Relaxed structures: Bi2Se3

In Bi2Se3, a fraction x of the Se atoms was replaced by S. Every composition used one cell of 20 atoms with 12 of these sites, and the atoms and the lattice relaxed.

Bi2Se3 (Pnma), relaxed in PBEsol (our DFT code):
{"group": "Pnma", "cell": {"a": 11.717, "b": 4.106, "c": 11.398}, "sites": [["Bi", "4c", 0.0074, 0.25, 0.3281], ["Bi", "4c", 0.1601, 0.75, 0.037], ["Se", "4c", 0.0546, 0.25, 0.8664], ["Se", "4c", 0.1268, 0.75, 0.4458], ["Se", "4c", 0.2193, 0.25, 0.1991]]}

Bi2Se2S (Pnma), unstable to distortion according to a learned potential, relaxed in PBEsol (our DFT code):
{"group": "Pnma", "cell": {"a": 11.665, "b": 4.058, "c": 11.281}, "sites": [["Bi", "4c", 0.0138, 0.25, 0.3251], ["Bi", "4c", 0.1606, 0.75, 0.0414], ["S", "4c", 0.2114, 0.25, 0.1956], ["Se", "4c", 0.0576, 0.25, 0.8665], ["Se", "4c", 0.1304, 0.75, 0.4483]]}

Bi2Se2S (Pnma), unstable to distortion according to a learned potential, relaxed in r2SCAN (our DFT code):
{"group": "Pnma", "cell": {"a": 12.273, "b": 4.092, "c": 11.497}, "sites": [["Bi", "4c", 0.0256, 0.25, 0.3281], ["Bi", "4c", 0.1497, 0.75, 0.0417], ["S", "4c", 0.2029, 0.25, 0.1914], ["Se", "4c", 0.0545, 0.25, 0.8667], ["Se", "4c", 0.1292, 0.75, 0.4502]]}

Bi2SeS2 (Pnma), unstable to distortion according to a learned potential, relaxed in PBE (VASP):
{"group": "Pnma", "cell": {"a": 11.972, "b": 4.07, "c": 11.264}, "sites": [["Bi", "4c", 0.0163, 0.25, 0.33], ["Bi", "4c", 0.1522, 0.75, 0.0288], ["S", "4c", 0.0442, 0.25, 0.8695], ["S", "4c", 0.1178, 0.75, 0.4455], ["Se", "4c", 0.2182, 0.25, 0.194]]}

Bi2SeS2 (Pnma), unstable to distortion according to a learned potential, relaxed in r2SCAN (our DFT code):
{"group": "Pnma", "cell": {"a": 11.874, "b": 4.046, "c": 11.276}, "sites": [["Bi", "4c", 0.0175, 0.25, 0.3297], ["Bi", "4c", 0.1525, 0.75, 0.0293], ["S", "4c", 0.044, 0.25, 0.8713], ["S", "4c", 0.1172, 0.75, 0.4441], ["Se", "4c", 0.2173, 0.25, 0.1939]]}

Bi4SeS5 (P21/m), relaxed in r2SCAN (our DFT code):
{"group": "P2_1/m", "cell": {"a": 11.234, "b": 4.022, "c": 11.774, "beta": 90.32}, "sites": [["Bi", "2e", 0.0293, 0.25, 0.1545], ["Bi", "2e", 0.1736, 0.75, 0.5207], ["Bi", "2e", 0.3293, 0.75, 0.0174], ["Bi", "2e", 0.4677, 0.25, 0.6533], ["S", "2e", 0.0581, 0.25, 0.6202], ["S", "2e", 0.129, 0.25, 0.956], ["S", "2e", 0.3114, 0.75, 0.7082], ["S", "2e", 0.3721, 0.25, 0.4528], ["S", "2e", 0.4456, 0.25, 0.1189], ["Se", "2e", 0.1957, 0.75, 0.2192]]}

Bi2S3 (Pnma), relaxed in PBEsol (our DFT code):
{"group": "Pnma", "cell": {"a": 11.189, "b": 3.966, "c": 10.935}, "sites": [["Bi", "4c", 0.0087, 0.25, 0.3246], ["Bi", "4c", 0.1653, 0.75, 0.0305], ["S", "4c", 0.0492, 0.25, 0.8704], ["S", "4c", 0.1231, 0.75, 0.4435], ["S", "4c", 0.2175, 0.25, 0.1942]]}

Bi2S3 (Pnma), relaxed in r2SCAN (our DFT code):
{"group": "Pnma", "cell": {"a": 11.65, "b": 4.0, "c": 11.177}, "sites": [["Bi", "4c", 0.0194, 0.25, 0.3264], ["Bi", "4c", 0.1556, 0.75, 0.0329], ["S", "4c", 0.0476, 0.25, 0.8717], ["S", "4c", 0.1215, 0.75, 0.4435], ["S", "4c", 0.2102, 0.25, 0.191]]}
